Relaxed structures: VMoMn4

In VMoMn4, one Mn atom in 16 was replaced by Ti, Fe or Co. All runs used one cell of 24 atoms, in which the atoms and the lattice relaxed.

VMoMn4 (F-43m), relaxed in r2SCAN:
{"group": "F-43m", "cell": {"a": 6.576}, "sites": [["Mn", "16e", 0.1264, 0.1264, 0.6264], ["Mo", "4c", 0.25, 0.25, 0.25], ["V", "4a", 0, 0, 0]]}

VMoMn4 (F-43m), relaxed in PBEsol:
{"group": "F-43m", "cell": {"a": 6.548}, "sites": [["Mn", "16e", 0.1262, 0.1262, 0.6262], ["Mo", "4c", 0.25, 0.25, 0.25], ["V", "4a", 0, 0, 0]]}

Ti substituting for Mn in VMoMn4 (F-43m), 1 in 16, relaxed in r2SCAN:
{"group": "R3m", "cell": {"a": 9.353, "c": 11.48}, "sites": [["Mn", "9b", 0.0008, 0.5004, 0.3741], ["Mn", "9b", 0.0861, 0.1722, 0.5471], ["Mn", "9b", 0.1665, 0.0832, 0.2042], ["Mn", "18c", 0.0817, 0.4139, 0.5422], ["Mo", "3a", 0, 0, 0.7526], ["Mo", "9b", 0.005, 0.5025, 0.7485], ["Ti", "3a", 0, 0, 0.3773], ["V", "3a", 0, 0, 0.995], ["V", "9b", 0.1688, 0.3375, 0.3335]]}

Ti substituting for Mn in VMoMn4 (F-43m), 1 in 16, relaxed in PBEsol:
{"group": "R3m", "cell": {"a": 9.315, "c": 11.411}, "sites": [["Mn", "9b", 0.0007, 0.5003, 0.3741], ["Mn", "9b", 0.0855, 0.1711, 0.5466], ["Mn", "9b", 0.1667, 0.0834, 0.2043], ["Mn", "18c", 0.0824, 0.4146, 0.5421], ["Mo", "3a", 0, 0, 0.7522], ["Mo", "9b", 0.0049, 0.5024, 0.7489], ["Ti", "3a", 0, 0, 0.3765], ["V", "3a", 0, 0, 0.9963], ["V", "9b", 0.1689, 0.3378, 0.3334]]}

Fe substituting for Mn in VMoMn4 (F-43m), 1 in 16, relaxed in r2SCAN:
{"group": "R3m", "cell": {"a": 9.272, "c": 11.433}, "sites": [["Fe", "3a", 0, 0, 0.3732], ["Mn", "9b", 0.0842, 0.1683, 0.5427], ["Mn", "9b", 0.1648, 0.0824, 0.2079], ["Mn", "9b", 0.1668, 0.3335, 0.7067], ["Mn", "18c", 0.0842, 0.4158, 0.5422], ["Mo", "3a", 0, 0, 0.7506], ["Mo", "9b", 0.1678, 0.3356, 0.084], ["V", "3a", 0, 0, 0.0002], ["V", "9b", 0.0019, 0.5009, 0.9996]]}

Fe substituting for Mn in VMoMn4 (F-43m), 1 in 16, relaxed in PBEsol:
{"group": "R3m", "cell": {"a": 9.236, "c": 11.378}, "sites": [["Fe", "3a", 0, 0, 0.3736], ["Mn", "9b", 0.0841, 0.1681, 0.5426], ["Mn", "9b", 0.1651, 0.0825, 0.208], ["Mn", "9b", 0.1667, 0.3334, 0.707], ["Mn", "18c", 0.084, 0.4159, 0.5421], ["Mo", "3a", 0, 0, 0.7503], ["Mo", "9b", 0.1676, 0.3352, 0.0838], ["V", "3a", 0, 0, 0.0001], ["V", "9b", 0.002, 0.501, 0.9997]]}

Co substituting for Mn in VMoMn4 (F-43m), 1 in 16, relaxed in r2SCAN:
{"group": "R3m", "cell": {"a": 9.25, "c": 11.485}, "sites": [["Co", "3a", 0, 0, 0.3743], ["Mn", "9b", 0.0843, 0.1685, 0.5433], ["Mn", "9b", 0.165, 0.0825, 0.2072], ["Mn", "9b", 0.1667, 0.3334, 0.7068], ["Mn", "18c", 0.0842, 0.4159, 0.5422], ["Mo", "3a", 0, 0, 0.7506], ["Mo", "9b", 0.1684, 0.3368, 0.0843], ["V", "3a", 0, 0, 0.9997], ["V", "9b", 0.0045, 0.5022, 0.9991]]}

Co substituting for Mn in VMoMn4 (F-43m), 1 in 16, relaxed in PBEsol:
{"group": "R3m", "cell": {"a": 9.216, "c": 11.423}, "sites": [["Co", "3a", 0, 0, 0.3743], ["Mn", "9b", 0.0841, 0.1682, 0.5434], ["Mn", "9b", 0.1651, 0.0826, 0.2072], ["Mn", "9b", 0.1667, 0.3333, 0.7071], ["Mn", "18c", 0.0842, 0.416, 0.5421], ["Mo", "3a", 0, 0, 0.7503], ["Mo", "9b", 0.1682, 0.3363, 0.0839], ["V", "3a", 0, 0, 0.9998], ["V", "9b", 0.0042, 0.5021, 0.9994]]}
